Relaxed structures from a DFT study of Si on O's site in Pb2ZrTiO6 (R3m)

They can include metastable forms and reference structures, such as a clean host or a free molecule. Learned potentials proposed many of the starting structures, and made any amorphous part.

A periodic cell (O35Pb12SiTi6Zr6, charge +3, atomic moments summing to 0.7 μB), relaxed in r2SCAN:
60
Lattice="5.7339 -6.621 -4.7477 -2.867 8.2762 -4.7477 5.7339 6.621 4.7477" pbc="T T T"
O 4.215 2.398 -7.573
O 1.459 2.797 -7.304
Ti 2.933 1.594 -6.253
Si 1.422 4.149 -6.272
O 2.734 3.293 -5.295
O 7.143 5.675 -5.315
O 4.319 5.836 -5.252
O 5.698 -1.7 -5.184
O 4.21 0.739 -5.233
Pb 3.175 -1.617 -4.885
Pb 5.863 3.449 -4.877
Zr 5.792 0.119 -3.861
Zr 2.914 4.973 -3.91
Zr 8.577 5.096 -3.856
Pb 6.212 -2.894 -2.884
O 2.624 6.734 -2.948
O 8.325 6.86 -2.892
O 4.294 -0.911 -2.818
O 7.27 -0.81 -2.76
O 5.656 1.808 -2.826
O 4.235 4.05 -2.805
O 1.24 4.164 -2.835
O 6.98 4.187 -2.835
O 4.238 9.001 -2.795
O 1.559 9.194 -2.798
O 3.056 -3.357 -2.613
Pb 3.08 1.817 -2.513
Pb 8.777 1.795 -2.486
Pb 0.158 6.567 -2.514
Pb 5.787 6.678 -2.435
Ti 2.772 -1.597 -1.553
Ti 8.66 -1.582 -1.464
Ti 0.084 3.331 -1.499
Ti 5.771 3.363 -1.494
Ti 2.845 8.293 -1.519
O 1.37 7.459 -0.588
O 1.417 2.409 -0.538
O 4.304 2.457 -0.547
O 7.146 2.528 -0.496
O 10.054 2.461 -0.468
O 5.596 4.96 -0.496
O 4.202 7.398 -0.482
O 7.127 7.413 -0.54
O 2.808 9.9 -0.459
O 3.096 -0.171 -0.382
O 8.8 -0.04 -0.379
O 4.355 12.404 -0.42
Pb -0.006 0.194 -0.152
Pb 5.659 0.055 -0.116
Pb 3.09 5.059 -0.12
Pb 5.308 9.824 0.098
Zr 8.488 1.66 0.795
Zr 2.876 1.615 0.872
Zr 5.822 6.615 0.881
O 2.878 3.401 1.904
O 4.271 5.703 1.953
O 7.265 5.694 1.999
O 5.613 8.328 1.988
O 4.202 10.737 2.088
Pb 5.577 3.299 2.271

A periodic cell (O35Pb12SiTi6Zr6, charge +3, atomic moments summing to 0.8 μB), relaxed in r2SCAN:
60
Lattice="5.7339 -6.621 -4.7477 -2.867 8.2762 -4.7477 5.7339 6.621 4.7477" pbc="T T T"
O 4.198 2.427 -7.638
O 0.189 4.901 -7.155
Ti 2.861 1.777 -6.302
Si 0.429 5.154 -5.515
O 5.595 -1.583 -5.367
Pb 2.911 -1.334 -5.269
O 4.289 0.909 -5.307
O 2.861 3.332 -5.315
O 7.184 5.823 -5.301
O 4.195 5.887 -5.304
O -1.096 5.75 -5.147
Pb 5.76 3.344 -4.831
Zr 5.771 0.098 -3.928
Zr 2.886 4.974 -3.882
Zr 8.616 4.968 -3.945
O 4.13 -0.737 -2.98
O 7.137 -0.939 -2.878
O 4.352 4.06 -2.914
O 7.134 4.078 -2.861
O 2.812 6.746 -2.908
O 7.207 8.908 -2.893
O 4.233 9.058 -2.898
O 5.728 1.782 -2.825
O 1.508 9.134 -2.835
Pb 6.052 -3.182 -2.66
O 1.427 4.024 -2.734
O 8.717 6.557 -2.711
Pb 2.943 1.99 -2.598
Pb 5.796 6.721 -2.546
Pb -0.14 6.779 -2.516
Pb 8.616 1.771 -2.438
Ti 2.743 -1.106 -1.868
Ti 2.806 8.257 -1.588
Ti 8.636 -1.611 -1.502
Ti 5.774 3.336 -1.501
Ti 0.009 3.413 -1.517
O 5.657 5.008 -0.672
O 2.686 0.215 -0.639
O 1.423 7.505 -0.566
O 4.272 7.457 -0.567
O 2.944 9.942 -0.61
O 8.5 0.018 -0.538
O 10.042 2.419 -0.51
O 4.252 2.614 -0.545
O 7.142 2.552 -0.451
O 7.173 7.409 -0.533
O 1.308 2.6 -0.385
Pb -0.025 0.287 -0.185
Pb 5.969 0.015 -0.136
Pb 2.824 4.971 -0.141
Pb 5.514 9.391 0.045
Zr 2.894 1.699 0.825
Zr 5.648 6.484 0.823
Zr 8.639 1.733 0.899
O 7.007 5.4 1.79
O 4.099 5.724 1.867
O 4.328 10.534 1.88
O 2.767 3.394 1.959
O 5.754 8.218 1.956
Pb 5.636 3.146 2.183

A periodic cell (O35Pb12SiTi6Zr6, charge +3, atomic moments summing to 0.8 μB), relaxed in r2SCAN:
60
Lattice="5.7339 -6.621 -4.7477 -2.867 8.2762 -4.7477 5.7339 6.621 4.7477" pbc="T T T"
O 4.223 2.444 -7.604
Ti 2.873 1.657 -6.235
Si 1.492 6.931 -5.584
O 4.249 5.802 -5.378
O 5.888 -1.691 -5.259
O 2.853 3.347 -5.296
O 7 5.654 -5.256
O 4.203 0.749 -5.202
Pb 5.789 3.272 -4.868
Zr 5.704 -0.024 -3.86
Zr 8.538 4.953 -3.871
Zr 3.005 5.033 -3.842
O 1.637 -0.463 -3.014
O 7.371 -0.788 -2.899
O 5.851 1.74 -2.875
O 1.4 4.172 -2.931
O 7.269 9.12 -2.854
O 4.464 4.114 -2.824
O 2.897 6.713 -2.754
O 8.514 6.724 -2.827
O 1.564 9.119 -2.846
O 4.34 9.067 -2.797
Pb 2.639 1.797 -2.717
O 7.187 4.029 -2.699
Pb 6.036 -3.51 -2.571
Pb 8.372 1.713 -2.594
Pb 5.707 6.888 -2.531
O 4.523 -0.962 -2.441
Pb 0.027 6.471 -2.441
Ti 2.237 -1.73 -1.816
Ti -0.05 3.29 -1.551
Ti 8.571 -1.59 -1.482
Ti 5.67 3.35 -1.52
Ti 2.79 8.258 -1.475
O 1.478 2.374 -0.653
O 7.196 2.419 -0.554
O 7.099 7.546 -0.606
O 4.011 12.458 -0.593
O 3.057 -0.308 -0.476
O 4.395 2.41 -0.514
O 10.107 2.487 -0.545
O 5.86 4.931 -0.451
O 1.383 7.453 -0.534
O 4.255 7.482 -0.511
O 2.772 9.883 -0.46
O 8.617 -0.044 -0.432
Pb 8.316 5.058 -0.436
Pb 2.699 4.909 -0.118
Pb 5.763 9.921 -0.08
Pb 11.323 0.002 -0.031
Pb 6.073 0.431 0.052
Zr 2.871 1.547 0.752
Zr 5.561 6.645 0.825
Zr 8.696 1.79 0.861
O 2.799 3.325 1.799
O 8.458 3.529 1.8
O 5.789 8.472 1.794
O 4.42 10.828 1.935
O 4.332 5.662 2.04
Pb 5.33 3.219 2.233

A periodic cell (O35Pb12SiTi6Zr6, charge +4), relaxed in HSE06:
60
Lattice="5.7339 -6.621 -4.7477 -2.867 8.2762 -4.7477 5.7339 6.621 4.7477" pbc="T T T"
O 4.149 2.491 -7.544
Ti 2.867 1.585 -6.212
O 5.674 -1.595 -5.337
O 2.66 3.342 -5.322
O 4.296 5.905 -5.336
O 7.197 5.883 -5.317
Pb 3.169 -1.849 -5.163
O 4.142 0.838 -5.152
O -1.283 5.816 -5.151
Pb 5.898 3.289 -4.855
Zr 5.762 0.081 -4.045
Zr 2.944 4.949 -3.932
Zr 8.678 4.948 -3.898
O 1.207 4.261 -2.981
Pb 5.557 -3.9 -2.918
O 5.664 1.811 -2.891
O 6.988 4.226 -2.873
O 2.661 6.756 -2.895
O 7.205 9.112 -2.899
O 4.27 4.122 -2.827
O 8.459 6.726 -2.813
O 4.168 9.109 -2.8
O 1.48 9.223 -2.833
O 2.99 -3.238 -2.72
O 4.451 -0.915 -2.651
O 6.925 -0.945 -2.582
Pb 0.194 6.502 -2.617
Pb 8.846 1.61 -2.53
Pb 3.131 1.665 -2.484
Pb 5.888 6.522 -2.528
Ti 2.653 -1.619 -1.64
Si 5.698 -1.605 -1.645
Ti 0.083 3.313 -1.612
Ti 5.81 3.328 -1.55
Ti 8.671 -1.638 -1.537
Ti 2.917 8.245 -1.452
O 8.72 0.042 -0.567
O 4.316 2.528 -0.558
O 1.438 2.569 -0.584
O 5.608 5.004 -0.562
O 7.047 7.538 -0.57
O 2.985 -0.031 -0.501
O 7.172 2.603 -0.538
O 1.403 7.532 -0.523
O 4.225 7.496 -0.503
O 2.745 9.953 -0.517
O 10.083 2.586 -0.445
Pb 5.891 9.797 -0.254
Pb 3.097 4.814 -0.197
Pb 11.275 -0.15 -0.121
Pb 5.573 0.288 0.17
Zr 2.751 1.629 0.824
Zr 8.485 1.679 0.835
Zr 5.762 6.608 0.831
O 2.982 3.456 1.847
O 4.107 5.883 1.84
O 5.628 8.411 1.885
O 7.221 5.782 1.992
O 4.198 10.723 2.099
Pb 5.5 3.156 2.23

A periodic cell (O35Pb12SiTi6Zr6, charge +3, net moment 1 μB), relaxed in HSE06:
60
Lattice="5.7339 -6.621 -4.7477 -2.867 8.2762 -4.7477 5.7339 6.621 4.7477" pbc="T T T"
O 4.245 2.445 -7.574
Ti 2.834 1.626 -6.152
O 5.7 -1.619 -5.356
O 2.91 3.288 -5.272
O 4.327 5.85 -5.274
O 7.097 5.762 -5.256
O 4.083 0.728 -5.093
Pb 3.011 -1.457 -5.003
Pb 5.835 3.209 -4.769
Pb 8.402 8.306 -4.677
Zr 5.903 -0.039 -3.88
Zr 2.995 4.934 -3.898
Zr 8.522 4.973 -3.799
O 1.286 4.202 -2.938
O 2.743 6.702 -2.918
O 1.601 9.116 -2.884
O 7.251 9.106 -2.858
O 4.432 -1.09 -2.795
O 7.346 -0.892 -2.847
O 5.62 1.667 -2.832
O 4.325 4.024 -2.819
O 7.039 3.968 -2.814
O 4.285 9.013 -2.818
Pb 6.378 -3.691 -2.675
O 8.447 6.696 -2.744
O 3.037 -3.164 -2.553
Pb 3.175 1.769 -2.62
Pb 0.203 6.44 -2.504
Pb 8.693 1.82 -2.396
Pb 5.747 6.764 -2.449
Pb 2.529 11.484 -2.424
Si 4.315 -2.381 -1.775
Ti 2.168 -1.414 -1.506
Ti 0.03 3.279 -1.458
Ti 2.856 8.287 -1.482
Ti 8.608 -1.568 -1.431
Ti 5.793 3.369 -1.423
O 2.816 0.028 -0.6
O 5.674 4.991 -0.579
O 1.359 7.485 -0.597
O 7.032 7.582 -0.572
O 8.643 0.024 -0.456
O 4.291 2.531 -0.532
O 10.034 2.529 -0.481
O 4.203 7.429 -0.534
O 2.765 9.893 -0.53
O 7.147 2.507 -0.442
O 1.371 2.566 -0.432
O 4.134 12.423 -0.395
Pb 2.998 4.864 -0.058
Pb 5.924 0.036 -0.012
Pb 5.697 9.914 0.044
Zr 2.974 1.515 0.756
Zr 8.601 1.755 0.948
Zr 5.64 6.669 0.863
O 7.297 5.822 1.624
O 2.905 3.307 1.91
O 4.28 5.666 1.942
O 5.646 8.4 1.927
O 4.262 10.669 1.949

A periodic cell (O35Pb12SiTi6Zr6, charge +2), relaxed in HSE06:
60
Lattice="5.7339 -6.621 -4.7477 -2.867 8.2762 -4.7477 5.7339 6.621 4.7477" pbc="T T T"
O 4.357 2.067 -7.521
Pb 3.464 4.569 -7.264
Ti 2.906 1.568 -6.186
O 5.747 -1.655 -5.34
O 2.981 3.271 -5.316
O 4.369 5.76 -5.322
O 7.169 5.859 -5.256
O 4.107 0.654 -5.126
Pb 2.894 -1.469 -4.923
Pb 5.825 3.168 -4.736
Pb -0.004 3.316 -4.719
Pb 8.36 8.233 -4.702
Zr 5.868 -0.052 -3.885
Zr 3.008 4.938 -3.878
Zr 8.524 4.928 -3.812
O 1.328 4.167 -2.999
O 2.748 6.727 -2.952
O 4.309 -1.004 -2.852
O 7.29 -0.963 -2.851
O 5.664 1.683 -2.859
O 7.294 9.142 -2.854
O 1.57 9.158 -2.902
O 7.009 4.009 -2.82
O 4.313 4.051 -2.78
O 4.258 9.045 -2.829
O 2.923 -3.119 -2.671
O 8.341 6.647 -2.742
Pb 3.057 1.788 -2.473
Pb 0.116 6.522 -2.536
Pb 8.736 1.728 -2.39
Pb 5.792 6.7 -2.438
Si 4.268 -2.394 -1.913
Ti 8.641 -1.592 -1.459
Ti 0.02 3.31 -1.465
Ti 2.849 8.278 -1.498
Ti 2.25 -1.374 -1.409
Ti 5.779 3.329 -1.412
O 1.479 2.561 -0.597
O 4.189 7.441 -0.561
O 1.348 7.501 -0.596
O 7.057 7.539 -0.569
O 8.649 0.021 -0.457
O 2.852 0.099 -0.54
O 4.328 2.479 -0.537
O 7.158 2.497 -0.457
O 10.067 2.499 -0.504
O 5.689 4.97 -0.534
O 2.76 9.91 -0.54
O 4.212 12.502 -0.284
Pb 5.766 0.115 -0.004
Pb 2.975 4.881 -0.043
Zr 5.651 6.689 0.849
Zr 2.794 1.595 0.885
Zr 8.599 1.723 0.938
O 7.233 5.857 1.764
O 3.193 3.439 1.869
O 5.636 8.439 1.865
O 4.297 10.698 1.945
O 4.213 5.869 1.963
Pb 5.455 3.176 2.264

A periodic cell (O35Pb12SiTi6Zr6, charge +1, net moment 1 μB), relaxed in HSE06:
60
Lattice="5.7339 -6.621 -4.7477 -2.867 8.2762 -4.7477 5.7339 6.621 4.7477" pbc="T T T"
O 4.244 2.363 -7.559
Pb 3.086 4.534 -7.363
Ti 2.928 1.57 -6.186
Si 1.595 6.28 -5.919
O 5.898 -1.63 -5.362
O 2.984 3.262 -5.282
O 7.146 5.798 -5.278
O 4.461 5.815 -5.245
O 4.152 0.7 -5.137
Pb 5.881 3.176 -4.806
Pb 0.137 3.319 -4.841
Pb 8.341 8.186 -4.774
Zr 5.744 -0.079 -3.901
Zr 3.089 4.956 -3.891
Zr 8.585 4.899 -3.846
O 1.677 -0.537 -3.183
O 1.362 4.278 -3.069
O 7.402 -0.799 -2.912
O 5.85 1.69 -2.872
O 0.119 1.819 -2.879
O 7.088 4.043 -2.851
O 1.521 9.035 -2.949
O 7.272 9.253 -2.854
O 4.439 4.064 -2.781
O 2.864 6.682 -2.789
O 8.399 6.708 -2.83
O 4.267 9.044 -2.795
O 4.553 -1.044 -2.566
Pb 2.674 1.638 -2.564
Pb 0.254 6.44 -2.555
Pb 8.395 1.552 -2.481
Pb 5.846 6.659 -2.476
Ti 2.208 -1.582 -1.669
Ti 8.615 -1.655 -1.486
Ti -0.09 3.284 -1.52
Ti 5.688 3.29 -1.504
Ti 2.864 8.234 -1.483
O 2.603 0.06 -0.695
O 7.233 2.505 -0.601
O 1.511 2.624 -0.611
O 5.864 4.984 -0.565
O 1.374 7.501 -0.574
O 7.055 7.628 -0.646
O 2.729 9.911 -0.566
O 8.669 0.024 -0.517
O 4.403 2.446 -0.501
O 10.11 2.567 -0.475
O 4.224 7.488 -0.495
O 4.117 12.432 -0.468
Pb 8.372 4.9 -0.246
Pb 2.729 4.79 -0.092
Pb 5.865 0.123 0.022
Zr 2.815 1.515 0.761
Zr 5.601 6.66 0.814
Zr 8.552 1.754 0.918
O 8.325 3.549 1.807
O 2.934 3.338 1.858
O 4.397 10.742 1.928
O 4.383 5.709 2
Pb 5.373 3.17 2.242

A periodic cell (O35Pb12SiTi6Zr6), relaxed in HSE06:
60
Lattice="5.7339 -6.621 -4.7477 -2.867 8.2762 -4.7477 5.7339 6.621 4.7477" pbc="T T T"
O 4.262 2.287 -7.548
Pb 2.975 4.533 -7.349
Ti 2.958 1.551 -6.17
Si 1.595 6.213 -5.798
O 5.915 -1.626 -5.351
O 3.048 3.202 -5.258
O 7.166 5.819 -5.285
O 4.481 5.825 -5.231
O 4.158 0.656 -5.121
Pb 0.19 3.399 -4.928
Pb 5.873 3.145 -4.808
Pb 8.338 8.18 -4.782
Zr 5.708 -0.12 -3.873
Zr 8.591 4.9 -3.867
Zr 3.099 4.976 -3.896
O 1.701 -0.541 -3.195
O 1.371 4.289 -3.104
O 1.481 8.987 -2.971
O 7.402 -0.807 -2.906
O 5.837 1.679 -2.874
O 7.096 4.042 -2.877
O 7.246 9.279 -2.851
O 0.151 1.81 -2.831
O 4.459 4.068 -2.786
O 8.389 6.703 -2.845
O 2.916 6.657 -2.688
O 4.268 9.05 -2.749
Pb 2.65 1.664 -2.551
Pb 0.29 6.504 -2.585
O 4.543 -1.084 -2.495
Pb 8.365 1.536 -2.507
Pb 5.859 6.648 -2.469
Ti 2.27 -1.565 -1.679
Ti 8.626 -1.661 -1.495
Ti -0.102 3.301 -1.535
Ti 5.671 3.288 -1.508
Ti 2.883 8.219 -1.472
O 2.557 0.108 -0.705
O 7.062 7.616 -0.655
O 7.246 2.538 -0.636
O 1.535 2.669 -0.623
O 5.863 4.992 -0.572
O 2.717 9.934 -0.585
O 8.686 0.031 -0.53
O 4.396 2.459 -0.499
O 10.113 2.587 -0.48
O 1.375 7.512 -0.539
O 4.115 12.463 -0.521
O 4.224 7.513 -0.442
Pb 8.34 4.854 -0.267
Pb 2.719 4.81 -0.108
Pb 5.771 0.081 -0.007
Zr 2.762 1.549 0.787
Zr 5.626 6.691 0.83
Zr 8.499 1.719 0.888
O 8.273 3.542 1.748
O 2.97 3.354 1.871
O 4.406 10.75 1.907
O 4.402 5.721 1.999
Pb 5.385 3.163 2.222

A periodic cell (O35Pb12SiTi6Zr6, charge -1, net moment 1 μB), relaxed in HSE06:
60
Lattice="5.7339 -6.621 -4.7477 -2.867 8.2762 -4.7477 5.7339 6.621 4.7477" pbc="T T T"
O 4.206 2.376 -7.61
Ti 2.939 1.684 -6.216
O 5.786 -1.634 -5.345
O 4.347 0.841 -5.33
O 7.173 5.826 -5.282
O 2.935 3.205 -5.223
O 4.526 5.604 -5.193
Si 1.387 6.011 -5.24
Pb 5.886 3.286 -4.822
Pb 0.243 3.558 -4.775
Pb 8.526 8.295 -4.733
Zr 5.641 -0.042 -3.882
Zr 8.657 4.964 -3.887
Zr 3.111 4.946 -3.679
O 3.956 -0.696 -3.039
O 4.527 3.764 -2.9
O 7.182 4.006 -2.878
O -1.2 4.164 -2.935
O 8.573 6.679 -2.858
O 1.471 8.88 -2.931
O 4.209 9.047 -2.894
O 7.098 -1.095 -2.819
O 5.975 1.586 -2.789
O 7.174 9.014 -2.802
O 0.113 1.678 -2.691
O 1.595 3.937 -2.724
O 3.028 6.61 -2.675
Pb 2.794 1.814 -2.538
Pb 0.097 6.588 -2.488
Pb 5.857 6.896 -2.456
Pb 5.936 -3.261 -2.372
Pb 8.386 1.694 -2.442
Ti 2.433 -1.396 -1.712
Ti 5.719 3.343 -1.461
Ti 2.871 8.28 -1.508
Ti 8.639 -1.659 -1.442
Ti 0 3.269 -1.441
O 2.497 0.14 -0.694
O 5.633 4.951 -0.657
O 4.07 12.556 -0.662
O 8.522 -0.022 -0.569
O 4.324 7.561 -0.563
O 2.784 9.959 -0.634
O 4.348 2.39 -0.538
O 7.212 2.531 -0.541
O 10.064 2.521 -0.502
O 1.498 7.431 -0.522
O 7.231 7.364 -0.542
O 1.42 2.612 -0.411
Pb 8.472 5.122 -0.203
Pb 5.82 0.133 -0.113
Pb 2.705 4.918 -0.002
Zr 5.56 6.754 0.843
Zr 2.851 1.617 0.858
Zr 8.601 1.787 0.926
O 7.02 5.574 1.578
O 2.964 3.323 1.922
O 8.506 3.427 1.947
O 4.136 5.757 1.872
Pb 5.616 3.337 2.253

A periodic cell (O35Pb12SiTi6Zr6, charge -2), relaxed in HSE06:
60
Lattice="5.7339 -6.621 -4.7477 -2.867 8.2762 -4.7477 5.7339 6.621 4.7477" pbc="T T T"
O 4.232 2.322 -7.621
Pb 2.874 4.971 -7.078
Ti 2.959 1.644 -6.206
O 5.806 -1.648 -5.328
O 4.313 0.862 -5.254
O 2.95 3.206 -5.262
O 7.181 5.833 -5.291
O 4.518 5.657 -5.157
Si 1.369 6.016 -5.15
Pb 5.88 3.26 -4.821
Pb 0.284 3.557 -4.836
Zr 5.645 -0.059 -3.91
Zr 8.674 4.952 -3.901
Zr 3.116 4.977 -3.666
O 4.002 -0.749 -3.001
O 1.457 8.843 -2.959
O 4.536 3.768 -2.916
O 7.19 4.008 -2.909
O -1.188 4.156 -2.941
O 8.545 6.675 -2.866
O 4.21 9.019 -2.875
O 7.13 -1.06 -2.813
O 5.962 1.592 -2.803
O 7.174 9.036 -2.823
O 0.144 1.656 -2.665
O 1.614 3.916 -2.738
Pb 2.774 1.821 -2.56
Pb 0.17 6.651 -2.62
Pb 8.351 1.651 -2.478
O 3.068 6.571 -2.543
Pb 5.894 6.855 -2.445
Ti 2.49 -1.392 -1.719
Ti 8.61 -1.674 -1.451
Ti -0.012 3.282 -1.453
Ti 5.706 3.327 -1.469
Ti 2.903 8.271 -1.482
O 2.487 0.167 -0.732
O 5.654 4.956 -0.676
O 2.789 9.984 -0.65
O 4.09 12.56 -0.672
O 8.565 -0.012 -0.589
O 7.229 2.563 -0.583
O 7.217 7.38 -0.555
O 4.336 2.415 -0.541
O 10.063 2.533 -0.524
O 1.517 7.474 -0.47
O 4.333 7.597 -0.506
O 1.429 2.622 -0.413
Pb 8.473 4.982 -0.174
Pb 5.718 0.06 -0.131
Pb 11.381 0.003 -0.006
Pb 2.682 4.912 0
Zr 2.814 1.645 0.857
Zr 8.559 1.716 0.882
Zr 5.581 6.751 0.851
O 7.048 5.578 1.578
O 8.484 3.418 1.828
O 2.981 3.318 1.941
O 4.169 5.74 1.869
Pb 5.609 3.364 2.259

A periodic cell (O35Pb12SiTi6Zr6, charge +4), relaxed in DD-RSH-CAM:
60
Lattice="5.7339 -6.621 -4.7477 -2.867 8.2762 -4.7477 5.7339 6.621 4.7477" pbc="T T T"
O 4.127 2.486 -7.548
Ti 2.883 1.553 -6.213
O 4.224 5.954 -5.394
O 5.679 -1.601 -5.341
O 2.685 3.341 -5.338
O 7.147 5.879 -5.313
O 4.155 0.827 -5.174
Pb 3.17 -1.887 -5.125
Pb 0.187 3.134 -4.929
Pb 5.893 3.297 -4.807
Pb 8.414 8.099 -4.841
Pb 2.689 8.528 -4.541
Zr 5.766 0.092 -4.038
Zr 2.949 4.942 -3.92
Zr 8.692 4.937 -3.899
O 5.674 1.825 -2.9
O 1.266 4.239 -2.943
O 4.352 4.173 -2.882
O 7.027 4.222 -2.854
O 2.686 6.759 -2.891
O 7.189 9.136 -2.913
O 1.469 9.224 -2.853
Pb 5.538 -3.925 -2.823
O 8.449 6.741 -2.827
O 4.145 9.114 -2.802
O 4.479 -0.912 -2.636
O 6.933 -0.927 -2.603
Pb 0.225 6.439 -2.571
Pb 8.859 1.591 -2.498
Pb 5.896 6.487 -2.515
Pb 2.618 11.421 -2.491
Pb 3.089 1.62 -2.424
Ti 2.646 -1.615 -1.661
Si 5.732 -1.593 -1.641
Ti 0.072 3.298 -1.584
Ti 8.676 -1.616 -1.548
Ti 5.807 3.317 -1.548
Ti 2.926 8.246 -1.433
O 8.703 0.046 -0.583
O 1.42 2.556 -0.577
O 4.289 2.571 -0.591
O 5.618 5.013 -0.566
O 7.055 7.549 -0.569
O 2.951 0.014 -0.548
O 7.146 2.591 -0.534
O 10.046 2.598 -0.519
O 1.414 7.517 -0.53
O 4.237 7.518 -0.492
O 2.742 9.956 -0.527
O 4.378 12.487 -0.473
Pb 3.092 4.774 -0.178
Zr 2.733 1.62 0.841
Zr 8.458 1.673 0.849
Zr 5.764 6.598 0.822
O 2.972 3.459 1.835
O 4.113 5.88 1.852
O 5.646 8.421 1.868
O 8.697 3.419 1.957
O 7.256 5.816 1.957
O 4.268 10.778 2.042

A periodic cell (O35Pb12SiTi6Zr6, charge +3, net moment 1 μB), relaxed in DD-RSH-CAM:
60
Lattice="5.7339 -6.621 -4.7477 -2.867 8.2762 -4.7477 5.7339 6.621 4.7477" pbc="T T T"
O 4.219 2.485 -7.581
Pb 3.543 4.607 -7.361
Ti 2.842 1.629 -6.155
O 5.717 -1.633 -5.364
O 2.91 3.291 -5.28
O 4.338 5.813 -5.297
O 7.097 5.764 -5.272
O 4.097 0.734 -5.13
Pb 2.969 -1.404 -4.95
Pb 5.858 3.194 -4.743
Pb -0.041 3.335 -4.671
Pb 3.051 8.273 -4.744
Pb 8.405 8.341 -4.64
Zr 5.93 -0.056 -3.896
Zr 3.022 4.915 -3.895
Zr 8.518 4.995 -3.787
O 4.417 -1.07 -2.852
O 5.634 1.656 -2.866
O 1.295 4.223 -2.943
O 2.776 6.7 -2.941
O 1.591 9.099 -2.879
O 7.217 9.096 -2.853
O 7.34 -0.915 -2.839
O 4.332 4.003 -2.808
O 7.03 3.979 -2.809
O 8.465 6.722 -2.765
O 4.259 9.033 -2.831
O 3.013 -3.139 -2.612
Pb 3.215 1.77 -2.597
Pb 0.229 6.41 -2.49
Pb 8.693 1.856 -2.381
Pb 5.748 6.785 -2.414
Pb 2.523 11.458 -2.384
Si 4.269 -2.355 -1.853
Ti 2.105 -1.398 -1.481
Ti 2.86 8.29 -1.488
Ti 8.619 -1.553 -1.429
Ti 0.031 3.271 -1.435
Ti 5.802 3.38 -1.416
O 2.8 0.017 -0.571
O 5.667 4.975 -0.561
O 4.235 7.448 -0.563
O 1.396 7.451 -0.604
O 7.071 7.531 -0.576
O 4.302 2.503 -0.545
O 7.164 2.515 -0.471
O 10.047 2.494 -0.494
O 2.731 9.874 -0.528
O 8.63 0.011 -0.45
O 1.372 2.563 -0.441
O 4.127 12.355 -0.405
Pb 3.011 4.85 -0.03
Zr 2.977 1.509 0.755
Zr 8.584 1.751 0.937
Zr 5.626 6.692 0.873
O 7.259 5.842 1.648
O 2.9 3.304 1.894
O 4.255 5.686 1.939
O 5.654 8.427 1.915
O 4.249 10.664 1.944

A periodic cell (O35Pb12SiTi6Zr6, charge +2), relaxed in DD-RSH-CAM:
60
Lattice="5.7339 -6.621 -4.7477 -2.867 8.2762 -4.7477 5.7339 6.621 4.7477" pbc="T T T"
O 4.323 2.081 -7.533
Pb 3.464 4.587 -7.209
Ti 2.911 1.57 -6.189
O 5.758 -1.66 -5.352
O 2.984 3.265 -5.318
O 4.375 5.754 -5.327
O 7.162 5.853 -5.264
O 4.13 0.661 -5.163
Pb 2.879 -1.432 -4.909
Pb 5.837 3.155 -4.707
Pb -0.001 3.331 -4.69
Pb 8.35 8.23 -4.676
Zr 5.884 -0.056 -3.891
Zr 3.037 4.931 -3.858
Zr 8.531 4.929 -3.805
O 1.344 4.173 -3
O 4.317 -1.005 -2.903
O 7.296 -0.97 -2.855
O 5.684 1.675 -2.872
O 2.762 6.721 -2.947
O 1.557 9.147 -2.899
O 7.268 9.124 -2.859
O 4.336 4.035 -2.78
O 7.016 4.009 -2.815
O 8.347 6.652 -2.756
O 4.228 9.057 -2.849
O 2.914 -3.109 -2.716
Pb 0.124 6.517 -2.496
Pb 2.577 11.444 -2.465
Pb 8.737 1.731 -2.369
Pb 3.052 1.795 -2.437
Pb 5.803 6.705 -2.417
Si 4.232 -2.374 -1.965
Ti 8.645 -1.587 -1.457
Ti 0.016 3.308 -1.457
Ti 2.859 8.279 -1.495
Ti 2.2 -1.351 -1.399
Ti 5.787 3.333 -1.411
O 1.475 2.566 -0.595
O 1.37 7.487 -0.604
O 4.214 7.46 -0.572
O 7.082 7.502 -0.572
O 8.647 0.021 -0.473
O 2.819 0.107 -0.541
O 4.335 2.476 -0.549
O 7.161 2.49 -0.475
O 10.07 2.494 -0.51
O 5.69 4.965 -0.535
O 2.743 9.903 -0.544
O 4.192 12.489 -0.3
Pb 5.756 0.107 0.019
Pb 2.983 4.876 -0.02
Zr 2.786 1.59 0.893
Zr 8.586 1.713 0.936
Zr 5.647 6.7 0.859
O 7.219 5.864 1.76
O 3.194 3.44 1.864
O 5.65 8.451 1.861
O 4.308 10.697 1.933
O 4.208 5.863 1.954

A periodic cell (O35Pb12SiTi6Zr6, charge +1, net moment 1 μB), relaxed in DD-RSH-CAM:
60
Lattice="5.7339 -6.621 -4.7477 -2.867 8.2762 -4.7477 5.7339 6.621 4.7477" pbc="T T T"
O 4.229 2.364 -7.574
Pb 3.087 4.513 -7.339
Ti 2.949 1.563 -6.18
Si 1.591 6.318 -5.949
O 5.899 -1.636 -5.367
O 2.974 3.265 -5.3
O 4.463 5.804 -5.262
O 7.151 5.803 -5.297
O 4.187 0.718 -5.16
Pb 5.887 3.173 -4.784
Pb 0.152 3.315 -4.808
Pb 8.324 8.181 -4.747
Zr 5.76 -0.071 -3.906
Zr 3.115 4.964 -3.888
Zr 8.599 4.903 -3.831
O 1.645 -0.554 -3.167
O 1.378 4.293 -3.094
O 1.517 9.038 -2.951
O 7.397 -0.817 -2.913
O 5.88 1.698 -2.883
O 0.123 1.83 -2.884
O 7.086 4.054 -2.855
O 7.254 9.244 -2.872
O 4.454 4.054 -2.791
O 2.878 6.697 -2.813
O 8.407 6.714 -2.834
O 4.246 9.069 -2.802
O 4.564 -1.023 -2.587
Pb 2.65 1.63 -2.535
Pb 0.277 6.422 -2.537
Pb 2.483 11.43 -2.483
Pb 8.383 1.545 -2.446
Pb 5.864 6.666 -2.446
Ti 2.19 -1.582 -1.655
Ti 8.615 -1.647 -1.485
Ti -0.1 3.285 -1.507
Ti 5.687 3.291 -1.506
Ti 2.878 8.237 -1.485
O 2.586 0.061 -0.693
O 7.23 2.516 -0.602
O 1.503 2.618 -0.624
O 5.86 4.982 -0.569
O 1.405 7.476 -0.591
O 7.09 7.6 -0.642
O 2.713 9.902 -0.56
O 8.65 0.02 -0.525
O 4.394 2.445 -0.524
O 10.099 2.562 -0.485
O 4.254 7.501 -0.521
O 4.122 12.411 -0.466
Pb 8.336 4.9 -0.218
Pb 2.731 4.77 -0.074
Pb 5.853 0.12 0.045
Zr 2.814 1.507 0.767
Zr 5.591 6.665 0.823
Zr 8.538 1.767 0.927
O 2.936 3.341 1.841
O 8.317 3.561 1.804
O 4.411 10.741 1.926
O 4.35 5.72 1.976
